Relaxed structures: HgZn4Se3Te2

Films of HgZn4Se3Te2 with (11-20) faces were cut to different thicknesses. Each has the bulk's composition, and bare surfaces. The in-plane lattice was held at the bulk's, and all atoms relaxed.

The (11-20) surface of HgZn4Se3Te2 (R3m), 4.2 Å film, relaxed in PBEsol:
20
Lattice="17.319 0 0 -0.9981 7.1316 0 0 0 15.0788" pbc="T T F"
Te 4.762 6.791 5.97
Te 9.177 2.831 6.145
Se 16.155 1.214 6.477
Se 1.816 3.908 6.47
Se 12.187 5.652 6.463
Hg 6.72 1.998 7.132
Zn 2.563 6.097 7.138
Zn 13.986 0.623 7.29
Zn -0.359 3.323 7.275
Zn 10.02 5.005 7.271
Zn 10.519 1.439 7.808
Zn 13.487 4.189 7.789
Zn -0.858 6.889 7.804
Zn 3.062 2.531 7.941
Hg 6.221 5.564 7.947
Se 2.315 0.343 8.609
Se 12.686 2.086 8.616
Se 15.656 4.779 8.602
Te 8.678 6.397 8.933
Te 5.261 3.226 9.108

The (11-20) surface of HgZn4Se3Te2 (R3m), 6.2 Å film, relaxed in PBEsol:
30
Lattice="17.319 0 0 -0.9981 7.1316 0 0 0 17.1576" pbc="T T F"
Te 4.8 6.627 6.006
Te 9.505 2.581 6.214
Se 16.283 1.105 6.497
Se 1.828 3.884 6.485
Se 12.382 5.491 6.491
Hg 6.895 1.933 6.701
Zn 10.105 4.961 6.97
Zn 2.459 6.148 6.979
Zn 14.03 0.584 7.074
Zn -0.415 3.339 7.069
Zn 17.144 0.112 8.579
Se 2.288 0.411 8.579
Zn 10.305 1.713 8.579
Se 12.776 2.014 8.579
Zn 2.666 2.912 8.579
Te 5.289 3.192 8.579
Zn 13.212 4.493 8.579
Se 15.67 4.775 8.579
Hg 5.691 5.962 8.579
Te 8.605 6.301 8.579
Zn 14.03 0.584 10.083
Zn -0.415 3.339 10.089
Zn 10.105 4.961 10.187
Zn 2.459 6.148 10.178
Hg 6.895 1.933 10.457
Se 16.283 1.105 10.66
Se 1.828 3.884 10.673
Se 12.382 5.491 10.666
Te 9.505 2.581 10.943
Te 4.8 6.627 11.152

The (11-20) surface of HgZn4Se3Te2 (R3m), 8.3 Å film, relaxed in PBEsol:
40
Lattice="17.319 0 0 -0.9981 7.1316 0 0 0 19.2364" pbc="T T F"
Te 4.693 6.708 5.787
Te 9.48 2.571 6.109
Se 16.267 1.119 6.542
Se 1.821 3.887 6.527
Se 12.44 5.477 6.518
Hg 6.891 1.885 6.745
Zn 10.189 4.873 7.025
Zn 2.501 6.135 7.053
Zn 14.055 0.55 7.231
Zn -0.384 3.31 7.227
Hg 5.965 5.804 8.069
Zn 10.325 1.641 8.393
Zn 17.206 0.055 8.508
Zn 2.755 2.842 8.501
Zn 13.268 4.42 8.534
Te 8.723 6.232 8.622
Se 2.332 0.37 8.658
Se 12.769 1.972 8.677
Te 5.361 3.156 8.666
Se 15.711 4.743 8.706
Se 16.21 1.177 10.531
Te 9.222 2.666 10.614
Se 1.833 3.936 10.579
Se 12.27 5.538 10.559
Te 4.862 6.722 10.57
Zn 13.767 0.854 10.703
Zn 16.707 3.621 10.729
Zn 2.256 6.408 10.736
Zn 9.826 5.207 10.843
Hg 6.464 2.238 11.168
Zn 13.556 4.116 12.005
Zn -0.883 6.876 12.009
Zn 10.688 1.307 12.211
Zn 3 2.569 12.183
Hg 6.392 5.451 12.491
Se 2.32 0.322 12.709
Se 12.939 1.911 12.719
Se 15.768 4.685 12.694
Te 8.981 6.137 13.127
Te 5.192 3.142 13.449
